Relaxed structures: Mo4S5Se2Te

One point defect at a time was put into a sheet of Mo4S5Se2Te: Mo vacancy (next to 5 S and 1 Te); Se vacancy (site 2 of 2); Te-on-Se antisite (site 2 of 2). The perfect cell has 36 atoms. Its lattice was held, and the atoms relaxed.

A sheet of Mo4S5Se2Te, relaxed in r2SCAN:
36
Lattice="11.2556 0 0 0 9.7898 0 0 0 16.7104" pbc="T T F"
Se 1.853 0 6.545
Se 1.853 3.263 6.545
Se 1.853 6.527 6.545
S 4.725 1.632 6.628
S 4.725 4.895 6.628
S 4.725 8.158 6.628
S 7.527 0 6.689
S 7.527 3.263 6.689
S 7.527 6.527 6.689
S 10.285 1.632 6.812
S 10.285 4.895 6.812
S 10.285 8.158 6.812
Mo 5.633 0 8.17
Mo 2.881 1.632 8.183
Mo 5.633 3.263 8.17
Mo 2.881 4.895 8.183
Mo 5.633 6.527 8.17
Mo 2.881 8.158 8.183
Mo 11.252 0 8.287
Mo 8.373 1.632 8.269
Mo 11.252 3.263 8.287
Mo 8.373 4.895 8.269
Mo 11.252 6.527 8.287
Mo 8.373 8.158 8.269
S 4.731 1.632 9.703
S 4.731 4.895 9.703
S 4.731 8.158 9.703
S 7.413 0 9.766
S 7.413 3.263 9.766
S 7.413 6.527 9.766
Se 1.972 0 9.874
Se 1.972 3.263 9.874
Se 1.972 6.527 9.874
Te 10.267 1.632 10.216
Te 10.267 4.895 10.216
Te 10.267 8.158 10.216

A sheet of Mo4S5Se2Te, relaxed in PBEsol:
36
Lattice="11.0859 0 0 0 9.6505 0 0 0 16.7104" pbc="T T F"
Se 1.824 0 6.537
Se 1.824 3.217 6.537
Se 1.824 6.434 6.537
S 4.649 1.608 6.627
S 4.649 4.825 6.627
S 4.649 8.042 6.627
S 7.416 0 6.685
S 7.416 3.217 6.685
S 7.416 6.434 6.685
S 10.134 1.608 6.796
S 10.134 4.825 6.796
S 10.134 8.042 6.796
Mo 5.547 0 8.173
Mo 2.831 1.608 8.187
Mo 5.547 3.217 8.173
Mo 2.831 4.825 8.187
Mo 5.547 6.434 8.173
Mo 2.831 8.042 8.187
Mo 11.083 0 8.28
Mo 8.253 1.608 8.266
Mo 11.083 3.217 8.28
Mo 8.253 4.825 8.266
Mo 11.083 6.434 8.28
Mo 8.253 8.042 8.266
S 4.659 1.608 9.713
S 4.659 4.825 9.713
S 4.659 8.042 9.713
S 7.308 0 9.773
S 7.308 3.217 9.773
S 7.308 6.434 9.773
Se 1.936 0 9.889
Se 1.936 3.217 9.889
Se 1.936 6.434 9.889
Te 10.115 1.608 10.218
Te 10.115 4.825 10.218
Te 10.115 8.042 10.218

A sheet of Mo4S5Se2Te, relaxed in r2SCAN+rVV10:
36
Lattice="11.209 0 0 0 9.75 0 0 0 16.7104" pbc="T T F"
Se 1.845 0 6.542
Se 1.845 3.25 6.542
Se 1.845 6.5 6.542
S 4.704 1.625 6.626
S 4.704 4.875 6.626
S 4.704 8.125 6.626
S 7.497 0 6.686
S 7.497 3.25 6.686
S 7.497 6.5 6.686
S 10.244 1.625 6.806
S 10.244 4.875 6.806
S 10.244 8.125 6.806
Mo 5.61 0 8.171
Mo 2.867 1.625 8.184
Mo 5.61 3.25 8.171
Mo 2.867 4.875 8.184
Mo 5.61 6.5 8.171
Mo 2.867 8.125 8.184
Mo 11.206 0 8.285
Mo 8.341 1.625 8.269
Mo 11.206 3.25 8.285
Mo 8.341 4.875 8.269
Mo 11.206 6.5 8.285
Mo 8.341 8.125 8.269
S 4.711 1.625 9.708
S 4.711 4.875 9.708
S 4.711 8.125 9.708
S 7.384 0 9.77
S 7.384 3.25 9.77
S 7.384 6.5 9.77
Se 1.962 0 9.879
Se 1.962 3.25 9.879
Se 1.962 6.5 9.879
Te 10.226 1.625 10.217
Te 10.226 4.875 10.217
Te 10.226 8.125 10.217

A neutral Mo vacancy (next to 5 S and 1 Te) in a sheet of Mo4S5Se2Te, 36-atom cell, spin-polarized, relaxed in r2SCAN:
35
Lattice="11.2556 0 0 0 9.7898 0 0 0 16.7104" pbc="T T F"
Se 1.926 0.011 6.527
Se 1.926 3.252 6.527
Se 1.866 6.527 6.547
S 4.835 1.632 6.697
S 10.405 1.632 6.72
S 4.723 4.903 6.669
S 7.49 6.527 6.7
S 4.723 8.15 6.669
S 7.527 3.336 6.758
S 10.288 4.896 6.773
S 10.288 8.158 6.773
S 7.527 9.717 6.758
Mo 0.02 0.002 8.216
Mo 2.933 1.632 8.194
Mo 0.02 3.261 8.216
Mo 5.68 3.321 8.233
Mo 2.873 4.898 8.202
Mo 8.368 4.926 8.247
Mo 5.617 6.527 8.212
Mo 8.368 8.127 8.247
Mo 2.873 8.155 8.202
Mo 5.68 9.732 8.233
Mo 11.249 6.527 8.265
S 4.787 1.632 9.736
S 4.699 4.917 9.747
S 4.699 8.136 9.747
S 7.396 3.362 9.842
S 7.42 6.527 9.786
S 7.396 9.691 9.842
Se 1.947 0.026 9.869
Te 9.864 1.632 9.883
Se 1.947 3.237 9.869
Se 1.944 6.527 9.883
Te 10.275 4.863 10.188
Te 10.275 8.19 10.188

A neutral Mo vacancy (next to 5 S and 1 Te) in a sheet of Mo4S5Se2Te, 36-atom cell, spin-polarized, relaxed in PBEsol (doubtful):
35
Lattice="11.0859 0 0 0 9.6505 0 0 0 16.7104" pbc="T T F"
Se 1.886 0.006 6.515
Se 1.886 3.21 6.515
Se 1.846 6.434 6.536
S 10.282 1.608 6.643
S 4.75 1.608 6.695
S 4.667 4.82 6.677
S 10.136 4.836 6.739
S 7.391 6.434 6.701
S 4.667 8.047 6.677
S 10.136 8.031 6.739
S 7.464 0.002 6.812
S 7.464 3.215 6.812
Mo 2.872 1.608 8.187
Mo 11.073 3.219 8.187
Mo 2.828 4.827 8.203
Mo 8.261 4.845 8.249
Mo 5.545 6.434 8.219
Mo 11.079 6.434 8.25
Mo 2.828 8.04 8.203
Mo 8.261 8.022 8.249
Mo 11.073 9.649 8.187
Mo 5.592 3.246 8.251
Mo 5.592 9.622 8.251
S 4.68 1.608 9.76
S 4.632 4.842 9.757
S 7.327 6.434 9.796
S 4.632 8.025 9.757
Se 1.884 0.025 9.861
Te 9.623 1.608 9.855
Se 1.884 3.192 9.861
S 7.299 3.308 9.871
Se 1.915 6.434 9.892
S 7.299 9.56 9.871
Te 10.128 4.788 10.193
Te 10.128 8.079 10.193

A neutral Mo vacancy (next to 5 S and 1 Te) in a sheet of Mo4S5Se2Te, 36-atom cell, spin-polarized, relaxed in r2SCAN+rVV10 (doubtful):
35
Lattice="11.209 0 0 0 9.75 0 0 0 16.7104" pbc="T T F"
Se 1.913 0.01 6.523
Se 1.913 3.24 6.523
Se 1.861 6.5 6.545
S 4.812 1.625 6.693
S 10.352 1.625 6.709
S 4.706 4.881 6.667
S 7.464 6.5 6.699
S 4.706 8.119 6.667
S 7.508 3.308 6.766
S 10.246 4.879 6.765
S 10.246 8.121 6.765
S 7.508 9.692 6.766
Mo 0.012 -0.001 8.213
Mo 2.915 1.625 8.192
Mo 0.012 3.251 8.213
Mo 5.659 3.303 8.233
Mo 2.86 4.876 8.202
Mo 8.341 4.906 8.249
Mo 5.597 6.5 8.213
Mo 2.86 8.124 8.202
Mo 8.341 8.094 8.249
Mo 5.659 9.697 8.233
Mo 11.204 6.5 8.264
S 4.762 1.625 9.739
S 7.372 3.343 9.848
S 4.682 4.894 9.751
S 7.393 6.5 9.791
S 4.682 8.106 9.751
S 7.372 9.657 9.848
Se 1.931 0.027 9.87
Te 9.796 1.625 9.873
Se 1.931 3.223 9.87
Se 1.939 6.5 9.887
Te 10.236 4.843 10.193
Te 10.236 8.157 10.193

A neutral Se vacancy (site 2 of 2) in a sheet of Mo4S5Se2Te, 36-atom cell, relaxed in r2SCAN:
35
Lattice="11.2556 0 0 0 9.7898 0 0 0 16.7104" pbc="T T F"
Se 1.855 0 6.445
Se 1.888 3.259 6.53
Se 1.888 6.531 6.53
S 4.699 1.645 6.627
S 4.699 8.145 6.627
S 7.521 0 6.712
S 7.515 3.257 6.725
S 4.734 4.895 6.671
S 7.515 6.533 6.725
S 10.292 1.599 6.802
S 10.28 4.895 6.827
S 10.292 8.19 6.802
Mo 2.83 1.568 8.129
Mo 2.83 8.222 8.129
Mo 0.1 0 8.23
Mo 5.596 0 8.166
Mo 5.617 3.253 8.207
Mo 2.888 4.895 8.202
Mo 5.617 6.536 8.207
Mo 8.379 1.622 8.289
Mo 0.019 3.237 8.268
Mo 8.364 4.895 8.296
Mo 0.019 6.553 8.268
Mo 8.379 8.168 8.289
S 4.636 1.575 9.697
S 4.722 4.895 9.742
S 4.636 8.215 9.697
S 7.391 0 9.776
S 7.417 3.247 9.797
S 7.417 6.543 9.797
Se 1.97 3.186 9.861
Se 1.97 6.603 9.861
Te 10.362 1.596 10.198
Te 10.304 4.895 10.196
Te 10.362 8.193 10.198

A neutral Se vacancy (site 2 of 2) in a sheet of Mo4S5Se2Te, 36-atom cell, relaxed in PBEsol:
35
Lattice="11.0859 0 0 0 9.6505 0 0 0 16.7104" pbc="T T F"
Se 1.824 0 6.439
Se 1.858 3.213 6.523
Se 1.858 6.438 6.523
S 4.624 1.624 6.627
S 4.624 8.027 6.627
S 7.412 0 6.708
S 7.403 3.212 6.719
S 4.658 4.825 6.67
S 7.403 6.439 6.719
S 10.14 1.575 6.788
S 10.129 4.825 6.814
S 10.14 8.076 6.788
Mo 2.782 1.548 8.135
Mo 2.782 8.102 8.135
Mo 0.094 0 8.228
Mo 5.512 0 8.167
Mo 5.533 3.206 8.209
Mo 2.834 4.825 8.206
Mo 5.533 6.444 8.209
Mo 8.259 1.602 8.287
Mo 0.019 3.19 8.262
Mo 8.243 4.825 8.293
Mo 0.019 6.46 8.262
Mo 8.259 8.049 8.287
S 4.568 1.555 9.706
S 4.649 4.825 9.748
S 4.568 8.095 9.706
S 7.284 0 9.78
S 7.311 3.202 9.803
S 7.311 6.449 9.803
Se 1.938 3.143 9.876
Se 1.938 6.507 9.876
Te 10.202 1.577 10.201
Te 10.151 4.825 10.199
Te 10.202 8.074 10.201

A neutral Se vacancy (site 2 of 2) in a sheet of Mo4S5Se2Te, 36-atom cell, relaxed in r2SCAN+rVV10:
35
Lattice="11.209 0 0 0 9.75 0 0 0 16.7104" pbc="T T F"
Se 1.847 0 6.438
Se 1.88 3.246 6.527
Se 1.88 6.504 6.527
S 4.678 1.638 6.626
S 4.678 8.112 6.626
S 7.491 0 6.709
S 7.484 3.244 6.722
S 4.714 4.875 6.669
S 7.484 6.506 6.722
S 10.25 1.593 6.796
S 10.237 4.875 6.821
S 10.25 8.157 6.796
Mo 2.814 1.56 8.13
Mo 2.814 8.19 8.13
Mo 0.102 0 8.228
Mo 5.573 0 8.168
Mo 5.594 3.24 8.208
Mo 2.874 4.875 8.203
Mo 5.594 6.51 8.208
Mo 8.347 1.615 8.289
Mo 0.019 3.225 8.267
Mo 8.331 4.875 8.296
Mo 0.019 6.525 8.267
Mo 8.347 8.135 8.289
S 4.615 1.568 9.702
S 4.701 4.875 9.747
S 4.615 8.182 9.702
S 7.362 0 9.78
S 7.388 3.233 9.802
S 7.388 6.517 9.802
Se 1.961 3.173 9.866
Se 1.961 6.577 9.866
Te 10.321 1.59 10.199
Te 10.261 4.875 10.198
Te 10.321 8.16 10.199

A neutral Te-on-Se antisite (site 2 of 2) in a sheet of Mo4S5Se2Te, 36-atom cell, relaxed in r2SCAN:
36
Lattice="11.2556 0 0 0 9.7898 0 0 0 16.7104" pbc="T T F"
Se 1.849 3.259 6.541
Se 1.849 6.531 6.541
Se 1.852 0 6.599
S 4.722 1.629 6.62
S 4.722 4.895 6.606
S 4.722 8.161 6.62
S 7.524 0 6.673
S 7.532 3.264 6.666
S 7.532 6.526 6.666
S 10.289 1.629 6.81
S 10.293 4.895 6.802
S 10.289 8.161 6.81
Mo 5.639 3.268 8.148
Mo 5.639 6.522 8.148
Mo 5.637 0 8.161
Mo 2.894 1.654 8.196
Mo 2.881 4.895 8.167
Mo 8.376 4.895 8.249
Mo 2.894 8.136 8.196
Mo 11.224 0 8.306
Mo 8.369 1.633 8.252
Mo 11.248 3.264 8.285
Mo 11.248 6.526 8.285
Mo 8.369 8.157 8.252
S 4.758 1.646 9.696
S 7.413 3.269 9.745
S 4.736 4.895 9.683
S 7.413 6.521 9.745
S 4.758 8.144 9.696
S 7.416 0 9.752
Se 1.969 3.288 9.873
Se 1.969 6.502 9.873
Te 1.99 0 10.129
Te 10.237 1.644 10.218
Te 10.256 4.895 10.208
Te 10.237 8.146 10.218

A neutral Te-on-Se antisite (site 2 of 2) in a sheet of Mo4S5Se2Te, 36-atom cell, relaxed in PBEsol:
36
Lattice="11.0859 0 0 0 9.6505 0 0 0 16.7104" pbc="T T F"
Se 1.819 3.212 6.534
Se 1.819 6.439 6.534
Se 1.822 0 6.584
S 4.645 1.606 6.62
S 4.646 4.825 6.606
S 4.645 8.045 6.62
S 7.412 0 6.669
S 7.421 3.217 6.662
S 7.421 6.433 6.662
S 10.139 1.605 6.795
S 10.142 4.825 6.786
S 10.139 8.046 6.795
Mo 5.55 0 8.165
Mo 2.843 1.628 8.198
Mo 8.248 1.609 8.249
Mo 5.552 3.222 8.151
Mo 2.832 4.825 8.172
Mo 8.256 4.825 8.247
Mo 5.552 6.429 8.151
Mo 2.843 8.022 8.198
Mo 8.248 8.041 8.249
Mo 11.059 0 8.298
Mo 11.079 3.217 8.279
Mo 11.079 6.433 8.279
S 4.683 1.622 9.705
S 4.663 4.825 9.693
S 4.683 8.028 9.705
S 7.309 0 9.759
S 7.307 3.222 9.752
S 7.307 6.429 9.752
Se 1.933 3.24 9.887
Se 1.933 6.41 9.887
Te 1.958 0 10.14
Te 10.085 1.62 10.22
Te 10.103 4.825 10.21
Te 10.085 8.031 10.22

A neutral Te-on-Se antisite (site 2 of 2) in a sheet of Mo4S5Se2Te, 36-atom cell, relaxed in r2SCAN+rVV10:
36
Lattice="11.209 0 0 0 9.75 0 0 0 16.7104" pbc="T T F"
Se 1.841 3.245 6.538
Se 1.841 6.505 6.538
Se 1.844 0 6.594
S 4.701 1.623 6.618
S 4.701 4.875 6.604
S 4.701 8.127 6.618
S 7.493 0 6.671
S 7.501 3.251 6.664
S 7.501 6.499 6.664
S 10.247 1.622 6.804
S 10.251 4.875 6.796
S 10.247 8.128 6.804
Mo 5.615 3.255 8.149
Mo 5.615 6.495 8.149
Mo 5.613 0 8.163
Mo 2.88 1.646 8.196
Mo 2.867 4.875 8.168
Mo 8.343 4.875 8.249
Mo 2.88 8.104 8.196
Mo 11.179 0 8.304
Mo 8.336 1.626 8.251
Mo 11.202 3.251 8.284
Mo 11.202 6.499 8.284
Mo 8.336 8.124 8.251
S 4.737 1.639 9.701
S 7.384 3.255 9.75
S 4.716 4.875 9.688
S 7.384 6.495 9.75
S 4.737 8.111 9.701
S 7.386 0 9.756
Se 1.959 3.274 9.877
Se 1.959 6.476 9.877
Te 1.981 0 10.132
Te 10.196 1.637 10.218
Te 10.215 4.875 10.209
Te 10.196 8.113 10.218
